Relaxed structures: Si7C6Ge

A uniaxial stress strained Si7C6Ge along [001]. Positive strain is tensile. Indices refer to the conventional cell of the ordered crystal (Imm2). The atoms and the rest of the lattice relaxed, so that the only stress is the imposed one.

Si7C6Ge (Imm2), -0.8% uniaxial strain along [001], relaxed in PBE (Quantum ESPRESSO):
{"group": "Imm2", "cell": {"a": 3.103, "b": 23.177, "c": 4.488}, "sites": [["C", "4d", 0, 0.1518, 0.9946], ["C", "4d", 0, 0.2841, 0.9918], ["C", "4d", 0, 0.4166, 0.9957], ["Ge", "2a", 0, 0, 0.9801], ["Si", "2b", 0, 0.5, 0.8808], ["Si", "4d", 0, 0.0887, 0.7329], ["Si", "4d", 0, 0.2177, 0.7405], ["Si", "4d", 0, 0.3508, 0.7389]]}

Si7C6Ge (Imm2), +0.8% uniaxial strain along [001], relaxed in PBE (Quantum ESPRESSO):
{"group": "Imm2", "cell": {"a": 3.096, "b": 23.015, "c": 4.56}, "sites": [["C", "4d", 0, 0.1515, 0.9947], ["C", "4d", 0, 0.2842, 0.992], ["C", "4d", 0, 0.4169, 0.9967], ["Ge", "2a", 0, 0, 0.9825], ["Si", "2b", 0, 0.5, 0.8778], ["Si", "4d", 0, 0.0884, 0.7323], ["Si", "4d", 0, 0.2176, 0.7404], ["Si", "4d", 0, 0.3511, 0.7387]]}

Si7C6Ge (Imm2), +1.6% uniaxial strain along [001], relaxed in PBE (Quantum ESPRESSO):
{"group": "Imm2", "cell": {"a": 3.092, "b": 22.945, "c": 4.596}, "sites": [["C", "4d", 0, 0.1513, 0.9948], ["C", "4d", 0, 0.2843, 0.992], ["C", "4d", 0, 0.417, 0.9971], ["Ge", "2a", 0, 0, 0.9835], ["Si", "2b", 0, 0.5, 0.8764], ["Si", "4d", 0, 0.0883, 0.732], ["Si", "4d", 0, 0.2175, 0.7405], ["Si", "4d", 0, 0.3512, 0.7386]]}

Si7C6Ge (Imm2), +1.6% uniaxial strain along [001], other dimensions held, relaxed in PBE (Quantum ESPRESSO):
{"group": "Imm2", "cell": {"a": 3.099, "b": 23.093, "c": 4.596}, "sites": [["C", "4d", 0, 0.1514, 0.9946], ["C", "4d", 0, 0.2842, 0.9919], ["C", "4d", 0, 0.4168, 0.997], ["Ge", "2a", 0, 0, 0.9824], ["Si", "2b", 0, 0.5, 0.8772], ["Si", "4d", 0, 0.0885, 0.7322], ["Si", "4d", 0, 0.2175, 0.7406], ["Si", "4d", 0, 0.3511, 0.7388]]}
